Hexagonal CaCdIn10 from first principles

CaCdIn10 was derived from CaCdZn10 (P6/mmm; itself made from CaZn5 by substitution) by replacing Zn by In.

Structure relaxed by PBE in the program VASP. Relaxed separately: the machine-learned potential PET-OMAD-S and r2SCAN+rVV10 (VASP).

Computing times, on virtual CPUs of a shared server
Method | k-points | One run
PBE (VASP) | 7×7×4 | 3.2 min on 4 CPUs
r2SCAN+rVV10 (VASP) | 7×7×4 | 13 min on 16 CPUs
PET-OMAD-S | n/a | under 1 s on 1 CPU
One run is the wall time to compute the 12-atom cell from scratch, at fixed geometry with those k-points, plus any analysis of its bands, orbitals and charges, which differs between methods.

A machine-learned potential finds that this structure, once disturbed, distorts and gains at least 109 meV per atom. The density of states is a broadened average over interpolated bands, and can be 20% or more from the value at the Fermi level itself.

The crystal is hexagonal (P6/mmm). Its primitive cell in extended XYZ format, in Å:
12
Lattice="3.1291 5.4198 0 3.1291 -5.4198 0 0 0 -10.6385" pbc="T T T"
Ca 0 0 -5.319
In 1.565 2.71 -2.711
In 3.129 0 -2.711
In 1.565 -2.71 -2.711
In 3.129 -1.807 0
In 3.129 1.807 0
In 1.565 2.71 -7.928
In 3.129 0 -7.928
In 1.565 -2.71 -7.928
In 3.129 -1.807 -5.319
In 3.129 1.807 -5.319
Cd 0 0 0

At 0 K, PET-OMAD-S finds it unstable, with imaginary vibration at the zone centre (down to 46i cm⁻¹). In PBE it is unstable against its elements.

Formation energy (eV/atom): PBE gives 0.028, PET-OMAD-S gives 0.034
Volume per atom (Å³): PBE gives 30.07, PET-OMAD-S gives 27.88, r2SCAN+rVV10 gives 28.23
Density of states within 0.4 eV of E_F (states/eV per atom): PBE gives 0.47, r2SCAN+rVV10 gives 0.40

It has no band gap in PBE. With 9×9×5 k-points in place of 7×7×4, PBE gives a density of states within 0.4 eV of E_F of 0.52 states/eV per atom.